Relaxed structures: TaW3N4

Films of TaW3N4 with (11-20) faces were cut to different thicknesses. Each has the bulk's composition, and bare surfaces. The in-plane lattice was held at the bulk's, and all atoms relaxed.

The (11-20) surface of TaW3N4 (P-6m2), 4.3 Å film, relaxed in r2SCAN:
24
Lattice="11.5229 0 0 0 4.9838 0 0 0 15.8631" pbc="T T F"
Ta 0 2.588 6.571
N 1.463 4.074 6.582
N 4.326 4.141 6.585
N 7.197 4.141 6.585
N 10.06 4.074 6.582
W 2.933 2.607 6.709
W 5.761 2.616 6.662
W 8.59 2.607 6.709
N 1.377 1.578 7.932
N 4.402 1.552 7.932
N 7.12 1.552 7.932
N 10.146 1.578 7.932
Ta 0 4.902 7.932
W 5.761 4.928 7.932
W 2.879 4.976 7.932
W 8.644 4.976 7.932
W 2.933 2.607 9.154
W 5.761 2.616 9.201
W 8.59 2.607 9.154
Ta 0 2.588 9.292
N 1.463 4.074 9.281
N 4.326 4.141 9.278
N 7.197 4.141 9.278
N 10.06 4.074 9.281

The (11-20) surface of TaW3N4 (P-6m2), 4.3 Å film, relaxed in PBEsol:
24
Lattice="11.467 0 0 0 4.9646 0 0 0 15.8631" pbc="T T F"
Ta 0 2.575 6.577
N 1.463 4.059 6.591
N 4.303 4.119 6.592
N 7.164 4.119 6.592
N 10.004 4.059 6.591
W 2.916 2.597 6.704
W 5.734 2.607 6.667
W 8.551 2.597 6.704
N 4.368 1.55 7.932
N 7.099 1.55 7.932
N 1.385 1.582 7.932
N 10.082 1.582 7.932
Ta 0 4.886 7.932
W 5.734 4.912 7.932
W 2.864 4.955 7.932
W 8.603 4.955 7.932
W 2.916 2.597 9.159
W 5.734 2.607 9.196
W 8.551 2.597 9.159
Ta 0 2.575 9.286
N 1.463 4.059 9.272
N 4.303 4.119 9.271
N 7.164 4.119 9.271
N 10.004 4.059 9.272

The (11-20) surface of TaW3N4 (P-6m2), 5.7 Å film, relaxed in r2SCAN:
32
Lattice="11.5229 0 0 0 4.9838 0 0 0 17.2947" pbc="T T F"
Ta 0 2.585 6.542
N 1.482 4.055 6.588
N 4.329 4.078 6.594
N 7.194 4.078 6.594
N 10.041 4.055 6.588
W 2.912 2.6 6.686
W 5.761 2.594 6.692
W 8.61 2.6 6.686
W 2.885 0.015 7.844
W 8.638 0.015 7.844
W 5.761 0.004 7.859
N 1.457 1.642 7.893
N 10.066 1.642 7.893
Ta 0 4.966 7.867
N 4.337 1.641 7.951
N 7.186 1.641 7.951
N 4.337 4.133 9.344
N 7.186 4.133 9.344
Ta 0 2.475 9.428
W 5.761 2.496 9.436
N 1.457 4.134 9.402
N 10.066 4.134 9.402
W 2.885 2.507 9.45
W 8.638 2.507 9.45
W 2.912 0.108 10.608
W 5.761 0.102 10.602
W 8.61 0.108 10.608
N 1.482 1.563 10.707
N 4.329 1.586 10.701
N 7.194 1.586 10.701
N 10.041 1.563 10.707
Ta 0 0.093 10.753

The (11-20) surface of TaW3N4 (P-6m2), 5.7 Å film, relaxed in PBEsol:
32
Lattice="11.467 0 0 0 4.9646 0 0 0 17.2947" pbc="T T F"
Ta 0 2.568 6.554
N 1.473 4.041 6.599
N 9.994 4.041 6.599
N 4.308 4.065 6.604
N 7.159 4.065 6.604
W 2.893 2.592 6.695
W 5.734 2.589 6.703
W 8.574 2.592 6.695
W 2.87 0.012 7.858
W 5.734 0.003 7.867
W 8.597 0.012 7.858
N 1.446 1.638 7.899
N 4.312 1.63 7.948
N 7.155 1.63 7.948
N 10.021 1.638 7.899
Ta 0 4.946 7.869
N 4.312 4.112 9.347
N 7.155 4.112 9.347
Ta 0 2.463 9.425
W 2.87 2.494 9.437
W 5.734 2.486 9.428
W 8.597 2.494 9.437
N 1.446 4.121 9.396
N 10.021 4.121 9.396
W 2.893 0.11 10.599
W 5.734 0.107 10.592
W 8.574 0.11 10.599
Ta 0 0.086 10.741
N 1.473 1.558 10.695
N 4.308 1.582 10.69
N 7.159 1.582 10.69
N 9.994 1.558 10.695

The (11-20) surface of TaW3N4 (P-6m2), 7.2 Å film, relaxed in r2SCAN:
40
Lattice="11.5229 0 0 0 4.9838 0 0 0 18.7263" pbc="T T F"
Ta 0 2.564 6.514
W 2.917 2.607 6.641
W 5.761 2.617 6.648
W 8.606 2.607 6.641
N 1.492 4.062 6.59
N 4.34 4.141 6.589
N 7.183 4.141 6.589
N 10.031 4.062 6.59
Ta 0 4.947 7.843
W 2.895 0.004 7.871
W 8.628 0.004 7.871
N 1.485 1.631 7.901
N 4.342 1.638 7.935
N 7.181 1.638 7.935
N 10.038 1.631 7.901
W 5.761 4.98 7.868
W 5.761 2.449 9.363
Ta 0 2.468 9.363
W 2.887 2.455 9.363
W 8.636 2.455 9.363
N 1.494 4.144 9.363
N 10.028 4.144 9.363
N 4.33 4.15 9.363
N 7.193 4.15 9.363
N 1.485 1.631 10.826
N 4.342 1.638 10.791
N 7.181 1.638 10.791
N 10.038 1.631 10.826
W 2.895 0.004 10.855
W 8.628 0.004 10.855
Ta 0 4.947 10.884
W 5.761 4.98 10.859
W 2.917 2.607 12.086
W 5.761 2.617 12.078
W 8.606 2.607 12.086
N 1.492 4.062 12.137
N 4.34 4.141 12.138
N 7.183 4.141 12.138
N 10.031 4.062 12.137
Ta 0 2.564 12.212

The (11-20) surface of TaW3N4 (P-6m2), 7.2 Å film, relaxed in PBEsol:
40
Lattice="11.467 0 0 0 4.9646 0 0 0 18.7263" pbc="T T F"
Ta 0 2.557 6.531
N 1.478 4.047 6.601
N 9.989 4.047 6.601
N 4.311 4.117 6.599
N 7.156 4.117 6.599
W 2.902 2.598 6.657
W 5.734 2.61 6.668
W 8.565 2.598 6.657
W 2.878 0 7.88
W 8.589 0 7.88
N 1.469 1.627 7.907
N 4.317 1.626 7.938
N 7.15 1.626 7.938
N 9.998 1.627 7.907
Ta 0 4.931 7.852
W 5.734 4.954 7.877
W 5.734 2.44 9.363
Ta 0 2.468 9.363
W 2.872 2.457 9.363
W 8.595 2.457 9.363
N 1.482 4.136 9.363
N 4.305 4.137 9.363
N 7.162 4.137 9.363
N 9.985 4.136 9.363
W 2.878 0 10.846
W 8.589 0 10.846
N 1.469 1.627 10.82
N 4.317 1.626 10.788
N 7.15 1.626 10.788
N 9.998 1.627 10.82
W 5.734 4.954 10.85
Ta 0 4.931 10.874
W 2.902 2.598 12.069
W 5.734 2.61 12.058
W 8.565 2.598 12.069
N 1.478 4.047 12.126
N 9.989 4.047 12.126
N 4.311 4.117 12.127
N 7.156 4.117 12.127
Ta 0 2.557 12.196
